Relaxed structures from a DFT study of Ti on C's site in SiC (F-43m)

They can include metastable forms and reference structures, such as a clean host or a free molecule. Learned potentials proposed many of the starting structures, and made any amorphous part.

A periodic cell (C35Si36Ti, charge +1, atomic moments summing to 0.5 μB), relaxed in r2SCAN:
72
Lattice="0 -4.3567 8.7134 8.7134 0 4.3567 -4.3567 8.7134 0" pbc="T T T"
C -1.059 3.241 1.073
Si 0.13 2.045 2.05
Si -2.155 4.325 2.189
Si 2.172 4.383 2.201
Si -0.009 6.535 2.212
Si 2.27 -0.09 2.552
C -1.052 1.078 3.249
C 1.107 3.242 3.231
C -1.094 5.43 3.279
C 3.251 5.46 3.289
C 1.083 7.627 3.279
C 1.049 -1.162 3.379
C 3.34 1.137 3.375
Si -2.154 2.183 4.337
Si -0.001 4.324 4.334
Si 3.984 8.628 4.272
Si -0.024 0.01 4.388
Si 4.4 0.007 4.409
Si 2.181 2.224 4.376
Si 6.508 2.212 4.364
Si 4.336 4.368 4.373
Si -2.175 6.493 4.404
Si 2.127 6.497 4.372
C 1.08 1.13 5.431
C -1.093 3.268 5.448
C 3.264 -1.082 5.451
C 5.466 1.102 5.483
C 3.261 3.291 5.473
C -3.293 5.433 5.474
C 1.052 5.423 5.455
C 5.44 5.432 5.476
C 3.171 7.55 5.497
Si -0.025 -2.16 6.538
Si 4.35 -2.156 6.544
Si 2.177 0.059 6.496
Si -0.01 2.194 6.54
Si 4.358 2.197 6.549
Si -2.196 4.351 6.488
Si 2.167 4.369 6.55
Si 6.527 0.005 6.577
Si 4.344 6.521 6.566
C 1.045 -0.981 7.547
C 5.432 -1.081 7.645
C -1.106 1.113 7.63
C 3.262 1.109 7.625
C -3.314 3.272 7.65
C 1.071 3.273 7.631
C 5.45 3.271 7.633
C 3.249 5.447 7.646
C -1.113 5.484 7.634
Si 2.268 -1.817 8.611
Si 6.524 -2.16 8.724
Si -0.023 0.026 8.721
Si 4.389 0.06 8.719
Si -2.203 2.119 8.734
Si 2.167 2.183 8.718
Si 0.037 4.371 8.716
Si 4.344 4.352 8.715
Ti 1.814 -4.005 9.076
C 5.412 -3.245 9.797
C 7.597 -1.073 9.821
C 3.329 -0.98 9.839
C 1.074 1.104 9.811
C 5.461 1.135 9.807
C -1.104 3.283 9.847
C 3.247 3.274 9.801
Si 4.353 -2.148 10.91
Si 6.513 0.02 10.903
Si 4.323 2.188 10.894
Si 2.125 4.358 10.859
C 7.511 -3.226 11.914
C 5.426 -1.059 11.995
